Relaxed structures: ScRh2Si

Films of ScRh2Si with (100) faces were cut to different thicknesses. Each has the bulk's composition, and bare surfaces. Indices refer to the conventional cell of the ordered crystal (I4/mmm). The in-plane lattice was held at the bulk's, and all atoms relaxed.

The (100) surface of ScRh2Si (I4/mmm), 4.1 Å film, relaxed in r2SCAN:
8
Lattice="4.1477 0 0 0 6.6583 0 0 0 15.0601" pbc="T T F"
Sc 2.074 3.329 6.265
Rh 0 1.373 6.648
Rh 0 5.285 6.648
Si 2.074 0 6.678
Rh 2.074 1.956 8.412
Si 0 3.329 8.382
Rh 2.074 4.702 8.412
Sc 0 0 8.795

The (100) surface of ScRh2Si (I4/mmm), 4.1 Å film, relaxed in PBEsol:
8
Lattice="4.1202 0 0 0 6.6467 0 0 0 15.0601" pbc="T T F"
Sc 2.06 3.323 6.258
Si 2.06 0 6.691
Rh 0 1.371 6.654
Rh 0 5.276 6.654
Rh 2.06 1.952 8.406
Si 0 3.323 8.369
Rh 2.06 4.694 8.406
Sc 0 0 8.802

The (100) surface of ScRh2Si (I4/mmm), 6.2 Å film, relaxed in r2SCAN:
12
Lattice="4.1477 0 0 0 6.6583 0 0 0 17.1202" pbc="T T F"
Sc 2.074 3.329 6.286
Si 2.074 0 6.453
Rh 0 1.471 6.552
Rh 0 5.188 6.552
Sc 0 0 8.56
Rh 2.074 1.876 8.56
Si 0 3.329 8.56
Rh 2.074 4.782 8.56
Rh 0 1.471 10.568
Rh 0 5.188 10.568
Si 2.074 0 10.667
Sc 2.074 3.329 10.834

The (100) surface of ScRh2Si (I4/mmm), 6.2 Å film, relaxed in PBEsol:
12
Lattice="4.1202 0 0 0 6.6467 0 0 0 17.1202" pbc="T T F"
Sc 2.06 3.323 6.287
Si 2.06 0 6.486
Rh 0 1.477 6.567
Rh 0 5.17 6.567
Sc 0 0 8.56
Rh 2.06 1.873 8.56
Si 0 3.323 8.56
Rh 2.06 4.773 8.56
Si 2.06 0 10.634
Rh 0 1.477 10.553
Rh 0 5.17 10.553
Sc 2.06 3.323 10.833

The (100) surface of ScRh2Si (I4/mmm), 8.2 Å film, relaxed in r2SCAN:
16
Lattice="4.1477 0 0 0 6.6583 0 0 0 19.1803" pbc="T T F"
Sc 2.074 3.329 6.171
Si 2.074 0 6.446
Rh 0 1.438 6.525
Rh 0 5.221 6.525
Si 0 3.329 8.218
Rh 2.074 1.835 8.419
Rh 2.074 4.824 8.419
Sc 0 0 8.635
Sc 2.074 3.329 10.546
Rh 0 1.495 10.761
Rh 0 5.164 10.761
Si 2.074 0 10.962
Rh 2.074 1.892 12.655
Si 0 3.329 12.734
Rh 2.074 4.767 12.655
Sc 0 0 13.009

The (100) surface of ScRh2Si (I4/mmm), 8.2 Å film, relaxed in PBEsol:
16
Lattice="4.1202 0 0 0 6.6467 0 0 0 19.1803" pbc="T T F"
Sc 2.06 3.323 6.194
Si 2.06 0 6.475
Rh 0 1.441 6.549
Rh 0 5.206 6.549
Si 0 3.323 8.257
Rh 2.06 1.82 8.44
Rh 2.06 4.826 8.44
Sc 0 0 8.641
Sc 2.06 3.323 10.539
Rh 0 1.503 10.741
Rh 0 5.144 10.741
Si 2.06 0 10.923
Rh 2.06 1.883 12.632
Rh 2.06 4.764 12.632
Si 0 3.323 12.705
Sc 0 0 12.986
